Relaxed structures: PbRuPAs

In PbRuPAs, every Ru atom was replaced by Mn or Os. Each began in the structure of PbRuPAs, and the atoms and the lattice relaxed within its symmetry.

PbRuPAs (P3m1), unstable to distortion according to a learned potential, relaxed in LDA (VASP):
{"group": "P3m1", "cell": {"a": 3.572, "c": 8.192}, "sites": [["As", "1c", "2/3", "1/3", 0.293], ["P", "1a", 0, 0, 0.9126], ["Pb", "1a", 0, 0, 0.5389], ["Ru", "1c", "2/3", "1/3", 0.0055]]}

PbRuPAs (P3m1), unstable to distortion according to a learned potential, relaxed in PBE (CP2K):
{"group": "P3m1", "cell": {"a": 3.671, "c": 8.491}, "sites": [["As", "1c", "2/3", "1/3", 0.2924], ["P", "1a", 0, 0, 0.924], ["Pb", "1a", 0, 0, 0.526], ["Ru", "1c", "2/3", "1/3", 0.0076]]}

PbMnPAs (P3m1), unstable to distortion according to a learned potential, relaxed in LDA (VASP):
{"group": "P3m1", "cell": {"a": 3.473, "c": 7.501}, "sites": [["As", "1c", "2/3", "1/3", 0.2283], ["Mn", "1c", "2/3", "1/3", 0.9094], ["P", "1a", 0, 0, 0.9995], ["Pb", "1a", 0, 0, 0.6127]]}

PbMnPAs (P3m1), unstable to distortion according to a learned potential, relaxed in PBE (CP2K):
{"group": "P3m1", "cell": {"a": 3.581, "c": 7.968}, "sites": [["As", "1c", "2/3", "1/3", 0.22], ["Mn", "1c", "2/3", "1/3", 0.9241], ["P", "1a", 0, 0, 0.9856], ["Pb", "1a", 0, 0, 0.6203]]}

PbOsPAs (P3m1), unstable to distortion according to a learned potential, relaxed in LDA (VASP):
{"group": "P3m1", "cell": {"a": 3.656, "c": 8.061}, "sites": [["As", "1c", "2/3", "1/3", 0.2939], ["Os", "1c", "2/3", "1/3", 0.0031], ["P", "1a", 0, 0, 0.917], ["Pb", "1a", 0, 0, 0.5359]]}

PbOsPAs (P3m1), unstable to distortion according to a learned potential, relaxed in PBE (CP2K):
{"group": "P3m1", "cell": {"a": 3.725, "c": 8.392}, "sites": [["As", "1c", "2/3", "1/3", 0.2912], ["Os", "1c", "2/3", "1/3", 0.0066], ["P", "1a", 0, 0, 0.9292], ["Pb", "1a", 0, 0, 0.523]]}
